Relaxed structures: K2TeOF4

Hydrostatic pressure was applied to K2TeOF4. The atoms and the lattice relaxed at each pressure.

K2TeOF4 (Cmcm), unstable to distortion according to a learned potential, relaxed in r2SCAN (VASP):
{"group": "Cmcm", "cell": {"a": 6.247, "b": 13.399, "c": 6.624}, "sites": [["F", "16h", 0.2402, 0.1105, 0.5345], ["K", "4c", 0, 0.2455, 0.25], ["K", "4c", 0, 0.44, 0.75], ["O", "4c", 0, 0.2392, 0.75], ["Te", "4c", 0, 0.1052, 0.75]]}

K2TeOF4 (Cmcm), unstable to distortion according to a learned potential, relaxed in PBEsol (Quantum ESPRESSO):
{"group": "Cmcm", "cell": {"a": 6.311, "b": 13.798, "c": 6.621}, "sites": [["F", "16h", 0.2391, 0.1112, 0.5318], ["K", "4c", 0, 0.2495, 0.25], ["K", "4c", 0, 0.4314, 0.75], ["O", "4c", 0, 0.2393, 0.75], ["Te", "4c", 0, 0.1077, 0.75]]}

K2TeOF4 (Cmcm), at 5 GPa, relaxed in r2SCAN (VASP):
{"group": "Cmcm", "cell": {"a": 6.071, "b": 12.427, "c": 6.407}, "sites": [["F", "16h", 0.2451, 0.1109, 0.5297], ["K", "4c", 0, 0.2398, 0.25], ["K", "4c", 0, 0.4551, 0.75], ["O", "4c", 0, 0.2462, 0.75], ["Te", "4c", 0, 0.1024, 0.75]]}

K2TeOF4 (Cmcm), at 5 GPa, relaxed in PBEsol (Quantum ESPRESSO):
{"group": "Cmcm", "cell": {"a": 6.091, "b": 12.486, "c": 6.382}, "sites": [["F", "16h", 0.246, 0.1104, 0.5266], ["K", "4c", 0, 0.2412, 0.25], ["K", "4c", 0, 0.4549, 0.75], ["O", "4c", 0, 0.2478, 0.75], ["Te", "4c", 0, 0.1032, 0.75]]}

K2TeOF4 (Cmcm), at 10 GPa, relaxed in r2SCAN (VASP):
{"group": "Cmcm", "cell": {"a": 5.988, "b": 11.933, "c": 6.245}, "sites": [["F", "16h", 0.2462, 0.1119, 0.5254], ["K", "4c", 0, 0.2388, 0.25], ["K", "4c", 0, 0.4618, 0.75], ["O", "4c", 0, 0.2498, 0.75], ["Te", "4c", 0, 0.1007, 0.75]]}

K2TeOF4 (Cmcm), at 10 GPa, relaxed in PBEsol (Quantum ESPRESSO):
{"group": "Cmcm", "cell": {"a": 6.006, "b": 11.93, "c": 6.201}, "sites": [["F", "16h", 0.247, 0.1115, 0.5213], ["K", "4c", 0, 0.2401, 0.25], ["K", "4c", 0, 0.4628, 0.75], ["O", "4c", 0, 0.2516, 0.75], ["Te", "4c", 0, 0.1009, 0.75]]}

K2TeOF4 (Cmcm), at 20 GPa, relaxed in r2SCAN (VASP):
{"group": "Cmcm", "cell": {"a": 5.932, "b": 11.325, "c": 5.966}, "sites": [["F", "16h", 0.2447, 0.1134, 0.5166], ["K", "4c", 0, 0.2414, 0.25], ["K", "4c", 0, 0.4707, 0.75], ["O", "4c", 0, 0.254, 0.75], ["Te", "4c", 0, 0.0976, 0.75]]}

K2TeOF4 (Cmcm), at 20 GPa, relaxed in PBEsol (Quantum ESPRESSO):
{"group": "Cmcm", "cell": {"a": 5.959, "b": 11.272, "c": 5.896}, "sites": [["F", "16h", 0.245, 0.1131, 0.011], ["K", "4c", 0, 0.2433, 0.75], ["K", "4c", 0, 0.4727, 0.25], ["O", "4c", 0, 0.2556, 0.25], ["Te", "4c", 0, 0.0969, 0.25]]}
